Relaxed structures: MgI2

Biaxial strain was applied to MgI2 in the (0001) plane. Positive strain is tensile. The atoms and the rest of the lattice relaxed, so that the only stress is the imposed one.

MgI2 (R-3m), relaxed in PBEsol+D3(BJ) (SIESTA):
{"group": "R-3m", "cell": {"a": 4.074, "c": 19.884}, "sites": [["I", "6c", 0, 0, 0.2484], ["Mg", "3a", 0, 0, 0]]}

MgI2 (R-3m), -1.5% biaxial strain in the (0001) plane, relaxed in PBE+D3(BJ) (GPAW):
{"group": "R-3m", "cell": {"a": 4.062, "c": 20.711}, "sites": [["I", "6c", 0, 0, 0.2513], ["Mg", "3a", 0, 0, 0]]}

MgI2 (R-3m), -1.5% biaxial strain in the (0001) plane, relaxed in r2SCAN+rVV10 (VASP):
{"group": "R-3m", "cell": {"a": 4.092, "c": 20.903}, "sites": [["I", "6c", 0, 0, 0.2525], ["Mg", "3a", 0, 0, 0]]}

MgI2 (R-3m), -1.5% biaxial strain in the (0001) plane, relaxed in PBEsol+D3(BJ) (SIESTA):
{"group": "R-3m", "cell": {"a": 4.013, "c": 20.055}, "sites": [["I", "6c", 0, 0, 0.248], ["Mg", "3a", 0, 0, 0]]}

MgI2 (R-3m), +1.5% biaxial strain in the (0001) plane, relaxed in PBE+D3(BJ) (GPAW):
{"group": "R-3m", "cell": {"a": 4.186, "c": 20.375}, "sites": [["I", "6c", 0, 0, 0.2521], ["Mg", "3a", 0, 0, 0]]}

MgI2 (R-3m), +1.5% biaxial strain in the (0001) plane, relaxed in r2SCAN+rVV10 (VASP):
{"group": "R-3m", "cell": {"a": 4.216, "c": 20.552}, "sites": [["I", "6c", 0, 0, 0.2532], ["Mg", "3a", 0, 0, 0]]}

MgI2 (R-3m), +1.5% biaxial strain in the (0001) plane, relaxed in PBEsol+D3(BJ) (SIESTA):
{"group": "R-3m", "cell": {"a": 4.135, "c": 19.702}, "sites": [["I", "6c", 0, 0, 0.2487], ["Mg", "3a", 0, 0, 0]]}

MgI2 (R-3m), +3% biaxial strain in the (0001) plane, relaxed in PBE+D3(BJ) (GPAW):
{"group": "R-3m", "cell": {"a": 4.248, "c": 20.195}, "sites": [["I", "6c", 0, 0, 0.2525], ["Mg", "3a", 0, 0, 0]]}

MgI2 (R-3m), +3% biaxial strain in the (0001) plane, relaxed in LDA (VASP):
{"group": "R-3m", "cell": {"a": 4.203, "c": 19.762}, "sites": [["I", "6c", 0, 0, 0.2517], ["Mg", "3a", 0, 0, 0]]}

MgI2 (R-3m), +3% biaxial strain in the (0001) plane, relaxed in r2SCAN+rVV10 (VASP):
{"group": "R-3m", "cell": {"a": 4.279, "c": 20.374}, "sites": [["I", "6c", 0, 0, 0.2536], ["Mg", "3a", 0, 0, 0]]}

MgI2 (R-3m), +3% biaxial strain in the (0001) plane, relaxed in PBEsol+D3(BJ) (SIESTA):
{"group": "R-3m", "cell": {"a": 4.197, "c": 19.513}, "sites": [["I", "6c", 0, 0, 0.249], ["Mg", "3a", 0, 0, 0]]}

MgI2 (R-3m), +3% biaxial strain in the (0001) plane, other dimensions held, relaxed in PBE+D3(BJ) (GPAW):
{"group": "R-3m", "cell": {"a": 4.248, "c": 20.548}, "sites": [["I", "6c", 0, 0, 0.2535], ["Mg", "3a", 0, 0, 0]]}

MgI2 (R-3m), +3% biaxial strain in the (0001) plane, other dimensions held, relaxed in r2SCAN+rVV10 (VASP):
{"group": "R-3m", "cell": {"a": 4.279, "c": 20.732}, "sites": [["I", "6c", 0, 0, 0.2547], ["Mg", "3a", 0, 0, 0]]}

MgI2 (R-3m), +3% biaxial strain in the (0001) plane, other dimensions held, relaxed in PBEsol+D3(BJ) (SIESTA):
{"group": "R-3m", "cell": {"a": 4.197, "c": 19.884}, "sites": [["I", "6c", 0, 0, 0.2501], ["Mg", "3a", 0, 0, 0]]}
